Relaxed structures: Cu2CdGeS2Se2

In Cu2CdGeS2Se2, every Ge atom was replaced by Ti or Pb. Each began in the structure of Cu2CdGeS2Se2, and the atoms and the lattice relaxed within its symmetry.

Cu2CdGeS2Se2 (C2), relaxed in r2SCAN+rVV10+SOC:
{"group": "C2", "cell": {"a": 12.028, "b": 5.604, "c": 5.616, "beta": 117.08}, "sites": [["Cd", "2a", 0, 0.4954, 0], ["Cu", "4c", 0.2497, 0.4986, 0.7204], ["Ge", "2b", 0, 0.0145, 0.5], ["S", "4c", 0.1315, 0.2339, 0.4015], ["Se", "4c", 0.1386, 0.7763, 0.8668]]}

Cu2CdGeS2Se2 (C2), relaxed in HISS+SOC:
{"group": "C2", "cell": {"a": 12.125, "b": 5.621, "c": 5.631, "beta": 116.93}, "sites": [["Cd", "2a", 0, 0.4951, 0], ["Cu", "4c", 0.2496, 0.4994, 0.7216], ["Ge", "2b", 0, 0.0137, 0.5], ["S", "4c", 0.1268, 0.2316, 0.3995], ["Se", "4c", 0.1344, 0.7784, 0.8607]]}

Cu2CdTiS2Se2 (C2), relaxed in PBEsol:
{"group": "C2", "cell": {"a": 12.126, "b": 5.56, "c": 5.573, "beta": 116.56}, "sites": [["Cd", "2a", 0, 0.4868, 0], ["Cu", "4c", 0.2498, 0.0014, 0.2749], ["S", "4c", 0.1345, 0.2373, 0.4038], ["Se", "4c", 0.1363, 0.7729, 0.8697], ["Ti", "2b", 0, 0.0174, 0.5]]}

Cu2CdTiS2Se2 (C2), relaxed in r2SCAN+rVV10+SOC:
{"group": "C2", "cell": {"a": 12.138, "b": 5.605, "c": 5.614, "beta": 116.72}, "sites": [["Cd", "2a", 0, 0.4877, 0], ["Cu", "4c", 0.2498, 0.0016, 0.2751], ["S", "4c", 0.1335, 0.2371, 0.4033], ["Se", "4c", 0.1358, 0.7731, 0.8691], ["Ti", "2b", 0, 0.0162, 0.5]]}

Cu2CdTiS2Se2 (C2), relaxed in HISS+SOC:
{"group": "C2", "cell": {"a": 12.238, "b": 5.647, "c": 5.656, "beta": 116.88}, "sites": [["Cd", "2a", 0, 0.4918, 0], ["Cu", "4c", 0.2499, 0.0005, 0.2755], ["S", "4c", 0.1286, 0.235, 0.3988], ["Se", "4c", 0.1328, 0.7744, 0.8634], ["Ti", "2b", 0, 0.0159, 0.5]]}

Cu2CdPbS2Se2 (C2), relaxed in PBEsol:
{"group": "C2", "cell": {"a": 12.671, "b": 5.701, "c": 5.728, "beta": 116.75}, "sites": [["Cd", "2a", 0, 0.4935, 0], ["Cu", "4c", 0.2499, 0.5024, 0.7234], ["Pb", "2b", 0, 0.0145, 0.5], ["S", "4c", 0.1454, 0.2601, 0.3874], ["Se", "4c", 0.1493, 0.7473, 0.9041]]}

Cu2CdPbS2Se2 (C2), relaxed in r2SCAN+rVV10+SOC:
{"group": "C2", "cell": {"a": 12.683, "b": 5.723, "c": 5.741, "beta": 116.76}, "sites": [["Cd", "2a", 0, 0.4934, 0], ["Cu", "4c", 0.2497, 0.5027, 0.7228], ["Pb", "2b", 0, 0.0136, 0.5], ["S", "4c", 0.1439, 0.2577, 0.3887], ["Se", "4c", 0.1478, 0.7499, 0.9006]]}

Cu2CdPbS2Se2 (C2), relaxed in HISS+SOC:
{"group": "C2", "cell": {"a": 12.622, "b": 5.751, "c": 5.769, "beta": 116.79}, "sites": [["Cd", "2a", 0, 0.4933, 0], ["Cu", "4c", 0.2497, 0.5035, 0.721], ["Pb", "2b", 0, 0.0093, 0.5], ["S", "4c", 0.1361, 0.2519, 0.3893], ["Se", "4c", 0.1428, 0.7571, 0.8908]]}

Cu2CdPbS2Se2 (C2), held on the lattice of Cu2CdGeS2Se2, relaxed in r2SCAN:
{"group": "C2", "cell": {"a": 12.094, "b": 5.626, "c": 5.639, "beta": 117.03}, "sites": [["Cd", "2a", 0, 0.4899, 0], ["Cu", "4c", 0.2498, 0.5035, 0.7238], ["Pb", "2b", 0, 0.0096, 0.5], ["S", "4c", 0.1444, 0.2593, 0.3913], ["Se", "4c", 0.1496, 0.7512, 0.9047]]}

Cu2CdPbS2Se2 (C2), held on the lattice of Cu2CdGeS2Se2, relaxed in PBEsol:
{"group": "C2", "cell": {"a": 12.03, "b": 5.578, "c": 5.596, "beta": 116.99}, "sites": [["Cd", "2a", 0, 0.4938, 0], ["Cu", "4c", 0.2499, 0.0007, 0.2768], ["Pb", "2b", 0, 0.012, 0.5], ["S", "4c", 0.1451, 0.2609, 0.3875], ["Se", "4c", 0.1514, 0.7493, 0.9055]]}

Cu2CdPbS2Se2 (C2), held on the lattice of Cu2CdGeS2Se2, relaxed in r2SCAN+rVV10+SOC:
{"group": "C2", "cell": {"a": 12.028, "b": 5.604, "c": 5.615, "beta": 117.08}, "sites": [["Cd", "2a", 0, 0.4894, 0], ["Cu", "4c", 0.2497, 0.5042, 0.7235], ["Pb", "2b", 0, 0.0087, 0.5], ["S", "4c", 0.1441, 0.2588, 0.392], ["Se", "4c", 0.1497, 0.7518, 0.9049]]}

Cu2CdPbS2Se2 (C2), held on the lattice of Cu2CdGeS2Se2, relaxed in HISS+SOC:
{"group": "C2", "cell": {"a": 12.126, "b": 5.62, "c": 5.632, "beta": 116.94}, "sites": [["Cd", "2a", 0, 0.4928, 0], ["Cu", "4c", 0.2495, 0.5029, 0.7218], ["Pb", "2b", 0, 0.0081, 0.5], ["S", "4c", 0.1379, 0.2537, 0.3897], ["Se", "4c", 0.1456, 0.7567, 0.8952]]}
